Relaxed structures: In2Al2PSb3

In In2Al2PSb3, every Sb atom was replaced by As or Bi. Each began in the structure of In2Al2PSb3, and the atoms and the lattice relaxed within its symmetry.

In2Al2PSb3 (P3m1), relaxed in rev-vdW-DF2 (VASP):
{"group": "P3m1", "cell": {"a": 4.392, "c": 14.465}, "sites": [["Al", "1b", "1/3", "2/3", 0.5163], ["Al", "1b", "1/3", "2/3", 0.9938], ["In", "1c", "2/3", "1/3", 0.258], ["In", "1c", "2/3", "1/3", 0.735], ["P", "1b", "1/3", "2/3", 0.6814], ["Sb", "1b", "1/3", "2/3", 0.1793], ["Sb", "1c", "2/3", "1/3", 0.4535], ["Sb", "1c", "2/3", "1/3", 0.9326]]}

In2Al2PSb3 (P3m1), relaxed in SOGGA (VASP):
{"group": "P3m1", "cell": {"a": 4.347, "c": 14.281}, "sites": [["Al", "1b", "1/3", "2/3", 0.5165], ["Al", "1b", "1/3", "2/3", 0.9936], ["In", "1c", "2/3", "1/3", 0.2578], ["In", "1c", "2/3", "1/3", 0.7343], ["P", "1b", "1/3", "2/3", 0.6826], ["Sb", "1b", "1/3", "2/3", 0.1797], ["Sb", "1c", "2/3", "1/3", 0.4533], ["Sb", "1c", "2/3", "1/3", 0.9321]]}

In2Al2PSb3 (P3m1), relaxed in CAM-B3LYP (our DFT code):
{"group": "P3m1", "cell": {"a": 4.362, "c": 14.369}, "sites": [["Al", "1b", "1/3", "2/3", 0.515], ["Al", "1b", "1/3", "2/3", 0.9949], ["In", "1c", "2/3", "1/3", 0.2566], ["In", "1c", "2/3", "1/3", 0.7365], ["P", "1b", "1/3", "2/3", 0.6809], ["Sb", "1b", "1/3", "2/3", 0.1803], ["Sb", "1c", "2/3", "1/3", 0.4521], ["Sb", "1c", "2/3", "1/3", 0.9334]]}

In2Al2PSb3 (P3m1), relaxed in BLYP (SIESTA):
{"group": "P3m1", "cell": {"a": 4.521, "c": 14.858}, "sites": [["Al", "1b", "1/3", "2/3", 0.5152], ["Al", "1b", "1/3", "2/3", 0.9945], ["In", "1c", "2/3", "1/3", 0.2571], ["In", "1c", "2/3", "1/3", 0.7359], ["P", "1b", "1/3", "2/3", 0.6797], ["Sb", "1b", "1/3", "2/3", 0.1798], ["Sb", "1c", "2/3", "1/3", 0.4535], ["Sb", "1c", "2/3", "1/3", 0.934]]}

In2Al2PAs3 (P3m1), relaxed in r2SCAN (our DFT code):
{"group": "P3m1", "cell": {"a": 4.119, "c": 13.56}, "sites": [["Al", "1b", "1/3", "2/3", 0.5049], ["Al", "1b", "1/3", "2/3", 0.9977], ["As", "1b", "1/3", "2/3", 0.1786], ["As", "1c", "2/3", "1/3", 0.448], ["As", "1c", "2/3", "1/3", 0.9414], ["In", "1c", "2/3", "1/3", 0.2533], ["In", "1c", "2/3", "1/3", 0.7461], ["P", "1b", "1/3", "2/3", 0.6798]]}

In2Al2PAs3 (P3m1), relaxed in PBEsol (our DFT code):
{"group": "P3m1", "cell": {"a": 4.111, "c": 13.508}, "sites": [["Al", "1b", "1/3", "2/3", 0.5048], ["Al", "1b", "1/3", "2/3", 0.9974], ["As", "1b", "1/3", "2/3", 0.1789], ["As", "1c", "2/3", "1/3", 0.4481], ["As", "1c", "2/3", "1/3", 0.9411], ["In", "1c", "2/3", "1/3", 0.2534], ["In", "1c", "2/3", "1/3", 0.7459], ["P", "1b", "1/3", "2/3", 0.6802]]}

In2Al2PAs3 (P3m1), relaxed in rev-vdW-DF2 (VASP):
{"group": "P3m1", "cell": {"a": 4.14, "c": 13.637}, "sites": [["Al", "1b", "1/3", "2/3", 0.5052], ["Al", "1b", "1/3", "2/3", 0.9974], ["As", "1b", "1/3", "2/3", 0.1785], ["As", "1c", "2/3", "1/3", 0.4485], ["As", "1c", "2/3", "1/3", 0.9411], ["In", "1c", "2/3", "1/3", 0.2537], ["In", "1c", "2/3", "1/3", 0.7459], ["P", "1b", "1/3", "2/3", 0.6796]]}

In2Al2PAs3 (P3m1), relaxed in SOGGA (VASP):
{"group": "P3m1", "cell": {"a": 4.102, "c": 13.472}, "sites": [["Al", "1b", "1/3", "2/3", 0.5049], ["Al", "1b", "1/3", "2/3", 0.9972], ["As", "1b", "1/3", "2/3", 0.179], ["As", "1c", "2/3", "1/3", 0.4481], ["As", "1c", "2/3", "1/3", 0.9409], ["In", "1c", "2/3", "1/3", 0.2535], ["In", "1c", "2/3", "1/3", 0.7457], ["P", "1b", "1/3", "2/3", 0.6804]]}

In2Al2PAs3 (P3m1), relaxed in CAM-B3LYP (our DFT code):
{"group": "P3m1", "cell": {"a": 4.116, "c": 13.554}, "sites": [["Al", "1b", "1/3", "2/3", 0.5049], ["Al", "1b", "1/3", "2/3", 0.9981], ["As", "1b", "1/3", "2/3", 0.1792], ["As", "1c", "2/3", "1/3", 0.4474], ["As", "1c", "2/3", "1/3", 0.941], ["In", "1c", "2/3", "1/3", 0.2529], ["In", "1c", "2/3", "1/3", 0.7461], ["P", "1b", "1/3", "2/3", 0.68]]}

In2Al2PAs3 (P3m1), relaxed in BLYP (SIESTA):
{"group": "P3m1", "cell": {"a": 4.248, "c": 13.975}, "sites": [["Al", "1b", "1/3", "2/3", 0.5051], ["Al", "1b", "1/3", "2/3", 0.998], ["As", "1b", "1/3", "2/3", 0.1787], ["As", "1c", "2/3", "1/3", 0.4484], ["As", "1c", "2/3", "1/3", 0.9416], ["In", "1c", "2/3", "1/3", 0.253], ["In", "1c", "2/3", "1/3", 0.746], ["P", "1b", "1/3", "2/3", 0.6791]]}

In2Al2PBi3 (P3m1), relaxed in PBEsol (our DFT code):
{"group": "P3m1", "cell": {"a": 4.459, "c": 14.671}, "sites": [["Al", "1b", "1/3", "2/3", 0.5209], ["Al", "1b", "1/3", "2/3", 0.9913], ["Bi", "1b", "1/3", "2/3", 0.1787], ["Bi", "1c", "2/3", "1/3", 0.4561], ["Bi", "1c", "2/3", "1/3", 0.9292], ["In", "1c", "2/3", "1/3", 0.26], ["In", "1c", "2/3", "1/3", 0.7303], ["P", "1b", "1/3", "2/3", 0.6832]]}

In2Al2PBi3 (P3m1), relaxed in rev-vdW-DF2 (VASP):
{"group": "P3m1", "cell": {"a": 4.495, "c": 14.812}, "sites": [["Al", "1b", "1/3", "2/3", 0.5209], ["Al", "1b", "1/3", "2/3", 0.9913], ["Bi", "1b", "1/3", "2/3", 0.1784], ["Bi", "1c", "2/3", "1/3", 0.4564], ["Bi", "1c", "2/3", "1/3", 0.9295], ["In", "1c", "2/3", "1/3", 0.2602], ["In", "1c", "2/3", "1/3", 0.7308], ["P", "1b", "1/3", "2/3", 0.6824]]}

In2Al2PBi3 (P3m1), relaxed in SOGGA (VASP):
{"group": "P3m1", "cell": {"a": 4.443, "c": 14.614}, "sites": [["Al", "1b", "1/3", "2/3", 0.5212], ["Al", "1b", "1/3", "2/3", 0.9911], ["Bi", "1b", "1/3", "2/3", 0.1785], ["Bi", "1c", "2/3", "1/3", 0.4562], ["Bi", "1c", "2/3", "1/3", 0.9289], ["In", "1c", "2/3", "1/3", 0.2601], ["In", "1c", "2/3", "1/3", 0.7299], ["P", "1b", "1/3", "2/3", 0.6838]]}

In2Al2PBi3 (P3m1), relaxed in HSE06 (our DFT code):
{"group": "P3m1", "cell": {"a": 4.465, "c": 14.722}, "sites": [["Al", "1b", "1/3", "2/3", 0.5195], ["Al", "1b", "1/3", "2/3", 0.9932], ["Bi", "1b", "1/3", "2/3", 0.1796], ["Bi", "1c", "2/3", "1/3", 0.455], ["Bi", "1c", "2/3", "1/3", 0.9305], ["In", "1c", "2/3", "1/3", 0.2584], ["In", "1c", "2/3", "1/3", 0.7323], ["P", "1b", "1/3", "2/3", 0.6813]]}

In2Al2PBi3 (P3m1), relaxed in CAM-B3LYP (our DFT code):
{"group": "P3m1", "cell": {"a": 4.453, "c": 14.663}, "sites": [["Al", "1b", "1/3", "2/3", 0.5183], ["Al", "1b", "1/3", "2/3", 0.9938], ["Bi", "1b", "1/3", "2/3", 0.1802], ["Bi", "1c", "2/3", "1/3", 0.4541], ["Bi", "1c", "2/3", "1/3", 0.9313], ["In", "1c", "2/3", "1/3", 0.2576], ["In", "1c", "2/3", "1/3", 0.7337], ["P", "1b", "1/3", "2/3", 0.681]]}

In2Al2PBi3 (P3m1), relaxed in BLYP (SIESTA):
{"group": "P3m1", "cell": {"a": 4.647, "c": 15.262}, "sites": [["Al", "1b", "1/3", "2/3", 0.5202], ["Al", "1b", "1/3", "2/3", 0.9919], ["Bi", "1b", "1/3", "2/3", 0.1792], ["Bi", "1c", "2/3", "1/3", 0.4563], ["Bi", "1c", "2/3", "1/3", 0.9306], ["In", "1c", "2/3", "1/3", 0.2595], ["In", "1c", "2/3", "1/3", 0.7315], ["P", "1b", "1/3", "2/3", 0.6805]]}

In2Al2PBi3 (P3m1), held on the lattice of In2Al2PSb3, relaxed in r2SCAN (our DFT code):
{"group": "P3m1", "cell": {"a": 4.375, "c": 14.396}, "sites": [["Al", "1b", "1/3", "2/3", 0.5207], ["Al", "1b", "1/3", "2/3", 0.9915], ["Bi", "1b", "1/3", "2/3", 0.1779], ["Bi", "1c", "2/3", "1/3", 0.4559], ["Bi", "1c", "2/3", "1/3", 0.9294], ["In", "1c", "2/3", "1/3", 0.26], ["In", "1c", "2/3", "1/3", 0.7309], ["P", "1b", "1/3", "2/3", 0.6835]]}

In2Al2PBi3 (P3m1), held on the lattice of In2Al2PSb3, relaxed in PBEsol (our DFT code):
{"group": "P3m1", "cell": {"a": 4.357, "c": 14.321}, "sites": [["Al", "1b", "1/3", "2/3", 0.5211], ["Al", "1b", "1/3", "2/3", 0.9907], ["Bi", "1b", "1/3", "2/3", 0.1777], ["Bi", "1c", "2/3", "1/3", 0.4563], ["Bi", "1c", "2/3", "1/3", 0.9288], ["In", "1c", "2/3", "1/3", 0.2605], ["In", "1c", "2/3", "1/3", 0.7301], ["P", "1b", "1/3", "2/3", 0.6846]]}

In2Al2PBi3 (P3m1), held on the lattice of In2Al2PSb3, relaxed in rev-vdW-DF2 (VASP):
{"group": "P3m1", "cell": {"a": 4.392, "c": 14.465}, "sites": [["Al", "1b", "1/3", "2/3", 0.521], ["Al", "1b", "1/3", "2/3", 0.9907], ["Bi", "1b", "1/3", "2/3", 0.1773], ["Bi", "1c", "2/3", "1/3", 0.4565], ["Bi", "1c", "2/3", "1/3", 0.9291], ["In", "1c", "2/3", "1/3", 0.2607], ["In", "1c", "2/3", "1/3", 0.7307], ["P", "1b", "1/3", "2/3", 0.6837]]}

In2Al2PBi3 (P3m1), held on the lattice of In2Al2PSb3, relaxed in SOGGA (VASP):
{"group": "P3m1", "cell": {"a": 4.347, "c": 14.281}, "sites": [["Al", "1b", "1/3", "2/3", 0.5213], ["Al", "1b", "1/3", "2/3", 0.9906], ["Bi", "1b", "1/3", "2/3", 0.1776], ["Bi", "1c", "2/3", "1/3", 0.4564], ["Bi", "1c", "2/3", "1/3", 0.9285], ["In", "1c", "2/3", "1/3", 0.2605], ["In", "1c", "2/3", "1/3", 0.7297], ["P", "1b", "1/3", "2/3", 0.6852]]}

In2Al2PBi3 (P3m1), held on the lattice of In2Al2PSb3, relaxed in CAM-B3LYP (our DFT code):
{"group": "P3m1", "cell": {"a": 4.361, "c": 14.374}, "sites": [["Al", "1b", "1/3", "2/3", 0.5183], ["Al", "1b", "1/3", "2/3", 0.9933], ["Bi", "1b", "1/3", "2/3", 0.1792], ["Bi", "1c", "2/3", "1/3", 0.4542], ["Bi", "1c", "2/3", "1/3", 0.931], ["In", "1c", "2/3", "1/3", 0.2583], ["In", "1c", "2/3", "1/3", 0.7337], ["P", "1b", "1/3", "2/3", 0.6818]]}

In2Al2PBi3 (P3m1), held on the lattice of In2Al2PSb3, relaxed in BLYP (SIESTA):
{"group": "P3m1", "cell": {"a": 4.52, "c": 14.857}, "sites": [["Al", "1b", "1/3", "2/3", 0.5201], ["Al", "1b", "1/3", "2/3", 0.9913], ["Bi", "1b", "1/3", "2/3", 0.1782], ["Bi", "1c", "2/3", "1/3", 0.4564], ["Bi", "1c", "2/3", "1/3", 0.9302], ["In", "1c", "2/3", "1/3", 0.2601], ["In", "1c", "2/3", "1/3", 0.7316], ["P", "1b", "1/3", "2/3", 0.682]]}
